Relaxed structures: SiGe

In SiGe, one Ge atom in 12 (site 3 of 4) was replaced by C, As or Sb. All runs used one cell of 24 atoms, in which the atoms and the lattice relaxed.

C substituting for Ge (site 3 of 4) in SiGe (Pmm2), 1 in 12, relaxed in LDA (Quantum ESPRESSO):
{"group": "Amm2", "cell": {"a": 11.48, "b": 7.677, "c": 10.74}, "sites": [["C", "2b", 0.5, 0, 0.6335], ["Ge", "2b", 0.5, 0, 0.1285], ["Ge", "4e", 0.5, 0.2183, 0.5183], ["Ge", "8f", 0.1668, 0.2474, 0.9983], ["Ge", "8f", 0.3404, 0.2491, 0.8725], ["Si", "2a", 0, 0, 0.2502], ["Si", "2a", 0, 0, 0.7462], ["Si", "4c", 0.1655, 0, 0.1268], ["Si", "4c", 0.177, 0, 0.6263], ["Si", "4c", 0.3306, 0, 0.2496], ["Si", "4c", 0.3612, 0, 0.7374], ["Si", "4d", 0, 0.2492, 0.8709]]}

As substituting for Ge (site 3 of 4) in SiGe (Pmm2), 1 in 12, relaxed in LDA (Quantum ESPRESSO):
{"group": "Amm2", "cell": {"a": 11.716, "b": 7.806, "c": 10.928}, "sites": [["As", "2b", 0.5, 0, 0.6274], ["Ge", "2b", 0.5, 0, 0.1317], ["Ge", "4e", 0.5, 0.2428, 0.9952], ["Ge", "8f", 0.1618, 0.2489, 0.0028], ["Ge", "8f", 0.329, 0.2488, 0.372], ["Si", "2a", 0, 0, 0.2528], ["Si", "2a", 0, 0, 0.7519], ["Si", "4c", 0.163, 0, 0.1278], ["Si", "4c", 0.1636, 0, 0.6262], ["Si", "4c", 0.3275, 0, 0.7494], ["Si", "4c", 0.3283, 0, 0.2475], ["Si", "4d", 0, 0.2497, 0.8723]]}

Sb substituting for Ge (site 3 of 4) in SiGe (Pmm2), 1 in 12, relaxed in LDA (Quantum ESPRESSO):
{"group": "Amm2", "cell": {"a": 11.79, "b": 7.838, "c": 10.998}, "sites": [["Ge", "2b", 0.5, 0, 0.1315], ["Ge", "4e", 0.5, 0.2325, 0.9879], ["Ge", "8f", 0.1603, 0.2495, 0.004], ["Ge", "8f", 0.3256, 0.2477, 0.3723], ["Sb", "2b", 0.5, 0, 0.627], ["Si", "2a", 0, 0, 0.2531], ["Si", "2a", 0, 0, 0.7539], ["Si", "4c", 0.1591, 0, 0.6263], ["Si", "4c", 0.1625, 0, 0.128], ["Si", "4c", 0.3165, 0, 0.7535], ["Si", "4c", 0.3277, 0, 0.2466], ["Si", "4d", 0, 0.2499, 0.3722]]}
